Computed properties of BeHg3S4 (P-43m)

BeHg3S4 was derived from HgS (F-43m) by replacing 25% of the Hg by Be in an ordered pattern.

The geometry is from PBEsol (VASP, 450 eV cutoff) under symmetry constraints.

Computing times, on virtual CPUs of a shared server
Method | k-points | One run
PBEsol (VASP) | 4×4×4 | 90 s on 1 CPU
One run is the wall time to compute the 8-atom cell from scratch, at fixed geometry with those k-points, plus any analysis of its bands, orbitals and charges, which differs between methods.

Spin-orbit coupling is left out of the properties listed below, though the crystal holds Hg. The formation energy's elemental references include the S8 molecule. The thermal expansion is from quasi-harmonic theory to first order, for the perfect crystal. Against 85 measured crystals, PBEsol's mean coefficient was typically 8% off in insulators and 12% in metals, mostly too low, and one time in ten a quarter off or more. The phonons were computed in supercells, with k-meshes of their own.

Property | PBEsol
Band gap (eV) | 0.39
Formation energy (eV/atom) | −0.362
Volume per atom (Å³) | 22.06
Mean linear thermal expansion coefficient at 300 K (10⁻⁶/K) | 5.35

In PBEsol the gap is indirect; the valence edge is mainly S p and Hg d; the conduction edge is mainly Hg s and S s. In GPAW, PBEsol gives a formation energy of −0.403 eV/atom.

At 0 K, PBEsol finds no imaginary vibration at the zone centre. Its PBEsol energy of mixing from HgS and BeS in the F-43m structure is +44 meV/atom.

data_BeHg3S4
_symmetry_space_group_name_H-M 'P-43m'
_symmetry_Int_Tables_number 215
_cell_length_a 5.609
_cell_length_b 5.609
_cell_length_c 5.609
_cell_angle_alpha 90
_cell_angle_beta 90
_cell_angle_gamma 90
loop_
_atom_site_label
_atom_site_fract_x
_atom_site_fract_y
_atom_site_fract_z
S1 0.2191 0.2191 0.2191
Be1 0 0 0
Hg1 0 0.5 0.5